Relaxed structures: In5N2P3

One point defect at a time was put into In5N2P3: P vacancy (site 3 of 3); In vacancy (site 2 of 5); P interstitial. The perfect cell has 30 atoms. Its lattice was held, and the atoms relaxed.

In5N2P3 (Cm), relaxed in r2SCAN+D3(BJ)-ATM:
{"group": "Cm", "cell": {"a": 13.03, "b": 3.901, "c": 9.554, "beta": 120.51}, "sites": [["In", "2a", 0.0762, 0.5, 0.3544], ["In", "2a", 0.2188, 0, 0.7983], ["In", "2a", 0.3206, 0.5, 0.2127], ["In", "2a", 0.4054, 0, 0.6429], ["In", "2a", 0.4854, 0.5, 0.9976], ["N", "2a", 0.4065, 0, 0.8715], ["N", "2a", 0.4937, 0.5, 0.231], ["P", "2a", 0.0967, 0.5, 0.6339], ["P", "2a", 0.1986, 0, 0.0472], ["P", "2a", 0.2982, 0.5, 0.4606]]}

A neutral P vacancy (site 3 of 3) in In5N2P3 (Cm), 30-atom cell, relaxed in r2SCAN:
29
Lattice="6.5341 -5.8701 -0.0412 6.5341 5.8701 -0.0412 -4.805 0 8.2916" pbc="T T T"
In 0.375 0 0.09
N 7.109 0 0.967
N 7.117 -3.898 1.06
N 7.117 3.898 1.06
In 9.275 0 1.266
In 2.72 -1.963 1.666
In 2.72 1.963 1.666
P 3.475 -4.003 2.894
In 6.147 0 2.925
P 3.475 4.003 2.894
In 6.02 -3.873 2.966
P 3.562 0 2.984
In 6.02 3.873 2.966
P 0.034 0 4.444
P 6.557 -1.919 4.524
P 6.557 1.919 4.524
In 2.474 -3.912 5.299
In 2.42 0 5.281
In 2.474 3.912 5.299
N 2.918 -1.935 6.321
N 2.918 1.935 6.321
N -3.598 0 6.378
In -1.408 0 6.516
In 5.068 -1.657 6.63
In 5.068 1.657 6.63
P -0.682 -2.067 7.844
P -0.682 2.067 7.844
In 1.865 -1.97 8.246
In 1.865 1.97 8.246

A neutral P vacancy (site 3 of 3) in In5N2P3 (Cm), 30-atom cell, relaxed in PBEsol:
29
Lattice="6.5067 -5.8431 -0.0399 6.5067 5.8431 -0.0399 -4.7834 0 8.26" pbc="T T T"
In 0.376 0 0.096
N 7.085 0 0.956
N 7.082 -3.882 1.059
N 7.082 3.882 1.059
In 9.253 0 1.226
In 2.707 -1.951 1.667
In 2.707 1.951 1.667
P 3.452 -3.996 2.881
In 6.141 0 2.913
P 3.452 3.996 2.881
In 5.986 -3.852 2.956
P 3.562 0 2.98
In 5.986 3.852 2.956
P 0.033 0 4.425
P 6.528 -1.912 4.515
P 6.528 1.912 4.515
In 2.466 -3.893 5.28
In 2.412 0 5.261
In 2.466 3.893 5.28
N 2.907 -1.927 6.297
N 2.907 1.927 6.297
N -3.588 0 6.354
In -1.402 0 6.492
In 5.049 -1.644 6.613
In 5.049 1.644 6.613
P -0.678 -2.057 7.819
P -0.678 2.057 7.819
In 1.858 -1.962 8.216
In 1.858 1.962 8.216

A neutral P vacancy (site 3 of 3) in In5N2P3 (Cm), 30-atom cell, relaxed in r2SCAN+D3(BJ)-ATM:
29
Lattice="6.5146 -5.8514 -0.0439 6.5146 5.8514 -0.0439 -4.7943 0 8.264" pbc="T T T"
In 0.345 0 0.085
N 7.094 0 0.956
N 7.089 -3.886 1.051
N 7.089 3.886 1.051
In 9.26 0 1.243
In 2.706 -1.952 1.659
In 2.706 1.952 1.659
P 3.46 -3.992 2.881
In 6.137 0 2.91
P 3.46 3.992 2.881
In 5.996 -3.858 2.952
P 3.557 0 2.974
In 5.996 3.858 2.952
P 0.033 0 4.427
P 6.537 -1.914 4.51
P 6.537 1.914 4.51
In 2.468 -3.899 5.28
In 2.412 0 5.262
In 2.468 3.899 5.28
N 2.911 -1.929 6.298
N 2.911 1.929 6.298
N -3.594 0 6.358
In -1.409 0 6.493
In 5.056 -1.645 6.609
In 5.056 1.645 6.609
P -0.683 -2.06 7.818
P -0.683 2.06 7.818
In 1.855 -1.964 8.216
In 1.855 1.964 8.216

A neutral In vacancy (site 2 of 5) in In5N2P3 (Cm), 30-atom cell, relaxed in r2SCAN:
29
Lattice="6.5341 -5.8701 -0.0412 6.5341 5.8701 -0.0412 -4.805 0 8.2916" pbc="T T T"
In 6.653 2.059 0.011
In 6.745 -1.86 0.058
In 0.177 0.068 0.122
N 7.131 -3.792 1.1
N 7.138 0.104 1.062
N 7.103 3.943 1.148
In 9.369 0.237 1.263
In 2.728 2.136 1.623
In 2.719 -1.85 1.724
P 3.591 0.166 2.949
P 3.444 4.154 2.929
P 3.506 -3.858 3.014
In 6.058 -3.854 3.018
In 6.172 0.032 3.051
In 6.012 3.88 3.074
P 0.119 0.015 4.519
P 6.417 -1.958 4.692
P 6.524 1.937 4.707
In 2.472 -3.964 5.337
In 2.553 0.153 5.283
In 2.44 3.942 5.367
N 3.231 -1.986 6.329
N -3.609 -0.003 6.449
N 2.98 2.001 6.422
P 4.909 -1.765 6.549
In -1.425 0.066 6.539
In 5.143 1.699 6.957
P -0.779 2.284 7.688
P -0.603 -1.881 7.92

A neutral In vacancy (site 2 of 5) in In5N2P3 (Cm), 30-atom cell, relaxed in PBEsol:
29
Lattice="6.5067 -5.8431 -0.0399 6.5067 5.8431 -0.0399 -4.7834 0 8.26" pbc="T T T"
In 6.718 -1.853 0.048
In 6.624 2.049 0.014
In 0.185 0.07 0.131
N 7.099 -3.778 1.096
N 7.112 0.102 1.053
N 7.066 3.931 1.145
In 9.334 0.225 1.251
In 2.721 2.123 1.617
In 2.706 -1.844 1.717
P 3.585 0.161 2.942
P 3.422 4.138 2.925
P 3.49 -3.849 2.999
In 6.033 -3.833 3.009
In 6.158 0.025 3.037
In 5.979 3.861 3.064
P 0.117 0.016 4.503
P 6.387 -1.948 4.688
P 6.496 1.928 4.688
In 2.463 -3.94 5.32
In 2.544 0.14 5.268
In 2.431 3.919 5.353
N 3.21 -1.965 6.308
N -3.601 -0.001 6.429
N 2.972 1.987 6.4
P 4.896 -1.732 6.529
In -1.421 0.073 6.516
In 5.125 1.682 6.919
P -0.768 2.287 7.658
P -0.6 -1.879 7.885

A neutral In vacancy (site 2 of 5) in In5N2P3 (Cm), 30-atom cell, relaxed in r2SCAN+D3(BJ)-ATM:
29
Lattice="6.5146 -5.8514 -0.0439 6.5146 5.8514 -0.0439 -4.7943 0 8.264" pbc="T T T"
In 6.634 2.052 0.009
In 6.726 -1.853 0.05
In 0.131 0.071 0.114
N 7.107 -3.779 1.089
N 7.124 0.104 1.051
N 7.075 3.933 1.138
In 9.353 0.232 1.255
In 2.717 2.124 1.613
In 2.703 -1.839 1.712
P 3.585 0.164 2.938
P 3.429 4.138 2.922
P 3.494 -3.841 3.001
In 6.038 -3.84 3.003
In 6.159 0.029 3.035
In 5.99 3.867 3.06
P 0.118 0.016 4.504
P 6.399 -1.951 4.679
P 6.504 1.93 4.688
In 2.464 -3.952 5.319
In 2.546 0.147 5.265
In 2.436 3.927 5.353
N 3.216 -1.976 6.303
N -3.605 -0.003 6.434
N 2.977 1.991 6.401
P 4.895 -1.751 6.522
In -1.426 0.069 6.518
In 5.137 1.682 6.93
P -0.776 2.284 7.662
P -0.604 -1.877 7.89

A neutral P interstitial in In5N2P3 (Cm), 30-atom cell, relaxed in r2SCAN:
31
Lattice="6.5341 -5.8701 -0.0412 6.5341 5.8701 -0.0412 -4.805 0 8.2916" pbc="T T T"
In 0.158 0.064 0.068
In 6.788 2.034 0.119
N 7.124 -3.857 1.005
N 7.169 -0.028 0.967
N 7.131 4.005 1.058
In 2.716 -1.925 1.497
In 9.261 -0.11 1.549
In 2.605 1.879 1.822
In 5.836 -3.778 2.743
P 3.34 -3.913 2.858
In 6.063 -0.038 2.866
In 6.103 3.905 2.947
P 3.554 3.874 3.016
P 3.495 -0.214 3.19
P -0.39 0.142 4.348
P 6.633 -2.014 4.393
P 6.558 1.922 4.402
In 2.435 -3.991 5.224
In 1.671 0.981 5.332
In 2.472 4.203 5.287
P 3.455 -0.698 5.376
N 3.176 -2.194 6.223
N 2.915 -5.749 6.396
In 4.933 1.766 6.353
N 2.826 2.39 6.422
In 5.413 -2.174 6.616
In -1.477 -0.033 6.634
P -0.625 -2.102 7.73
P 5.93 -0.038 7.822
P -0.567 1.764 8.136
In 1.947 -1.946 8.167

A neutral P interstitial in In5N2P3 (Cm), 30-atom cell, relaxed in PBEsol:
31
Lattice="6.5067 -5.8431 -0.0399 6.5067 5.8431 -0.0399 -4.7834 0 8.26" pbc="T T T"
In 0.148 0.072 0.069
In 6.772 2.023 0.112
N 7.09 -3.829 0.999
N 7.147 -0.027 0.959
N 7.103 3.994 1.043
In 2.712 -1.898 1.472
In 9.232 -0.11 1.545
In 2.579 1.871 1.846
In 5.797 -3.733 2.722
P 3.31 -3.881 2.845
In 6.044 -0.028 2.848
In 6.091 3.891 2.933
P 3.549 3.862 3.016
P 3.491 -0.214 3.186
P -0.429 0.155 4.318
P 6.582 -1.996 4.393
P 6.546 1.918 4.386
In 2.441 -3.967 5.212
In 1.647 0.973 5.285
In 2.45 4.194 5.266
P 3.464 -0.683 5.368
N 3.18 -2.178 6.213
In 4.897 1.735 6.3
N 2.907 -5.718 6.381
N 2.806 2.377 6.383
In 5.401 -2.21 6.633
In -1.463 -0.049 6.619
P -0.611 -2.127 7.684
P 5.901 -0.043 7.781
In 1.942 -1.928 8.132
P -0.552 1.714 8.154

A neutral P interstitial in In5N2P3 (Cm), 30-atom cell, relaxed in r2SCAN+D3(BJ)-ATM:
31
Lattice="6.5146 -5.8514 -0.0439 6.5146 5.8514 -0.0439 -4.7943 0 8.264" pbc="T T T"
In 0.156 0.067 0.07
In 6.772 2.026 0.12
N 7.102 -3.84 0.995
N 7.15 -0.03 0.956
N 7.109 3.995 1.048
In 2.709 -1.917 1.481
In 9.236 -0.114 1.542
In 2.593 1.872 1.821
In 5.81 -3.76 2.724
P 3.322 -3.898 2.846
In 6.043 -0.038 2.849
In 6.088 3.891 2.934
P 3.546 3.859 3.011
P 3.484 -0.216 3.174
P -0.398 0.144 4.327
P 6.608 -2.008 4.377
P 6.538 1.913 4.384
In 2.426 -3.975 5.206
In 1.655 0.983 5.311
In 2.459 4.195 5.268
P 3.443 -0.689 5.355
N 3.168 -2.183 6.201
In 4.911 1.753 6.323
N 2.905 -5.726 6.376
N 2.813 2.386 6.4
In 5.397 -2.176 6.598
In -1.472 -0.036 6.611
P -0.62 -2.103 7.698
P 5.911 -0.04 7.792
In 1.939 -1.936 8.131
P -0.564 1.749 8.119
